Computed properties of NaCuS (P4/nmm)

NaCuS was modelled from NaCuSe (P4/nmm) by replacing Se by S.

VASP relaxed the cell in PBEsol, with PBE PAW potentials (Na_pv, S, Cu), a 500 eV cutoff, Gaussian smearing of 0.02 eV. That geometry also served for the hybrid HSE06 (VASP). A copy was also relaxed with the machine-learned potential PET-OMat-S and r2SCAN (GPAW).

Computing times, on virtual CPUs of a shared Intel Xeon server
Method | k-points | One run
PBEsol (VASP) | 7×7×4 | not given
r2SCAN (GPAW) | 7×7×4 | 1.9 min on 2 CPUs
HSE06 (VASP) | 4×4×2 | not given
PET-OMat-S | n/a | under 1 s on 1 CPU
One run is the wall time to compute the 6-atom cell from scratch, at fixed geometry with those k-points, plus any analysis of its bands, orbitals and charges, which differs between methods.

The formation energy's elemental references include the S8 molecule.

The crystal is tetragonal (P4/nmm). Its primitive cell in extended XYZ format, in Å:
6
Lattice="2.7265 0 2.7265 2.7265 0 -2.7265 0 6.5843 0" pbc="T T T"
Na 1.363 1.017 1.363
Na 1.363 5.567 -1.363
Cu 0 3.292 0
Cu 2.726 3.292 0
S 1.363 4.722 1.363
S 1.363 1.862 -1.363

At 0 K, PBEsol finds no imaginary vibration at the zone centre.

Property | Method and value
Band gap (eV) | PBEsol gives 0.35, HSE06 gives 1.66, r2SCAN gives 0.84
Formation energy (eV/atom) | PBEsol gives −0.654, PET-OMat-S gives −0.630, r2SCAN gives −0.776
Volume per atom (Å³) | PBEsol gives 16.32, PET-OMat-S gives 16.90, r2SCAN gives 16.70
Bulk modulus (GPa) | PBEsol gives 55, PET-OMat-S gives 50, r2SCAN gives 55
Harmonic-mean electron mass (m_e) | PBEsol gives 0.107
Harmonic-mean hole mass (m_e) | PBEsol gives 0.28
Shear modulus (GPa) | PBEsol gives 29, PET-OMat-S gives 26, r2SCAN gives 29

In PBEsol the gap is direct; the valence edge is mainly Cu d and S p; the conduction edge is mainly S s, Cu s and Na s.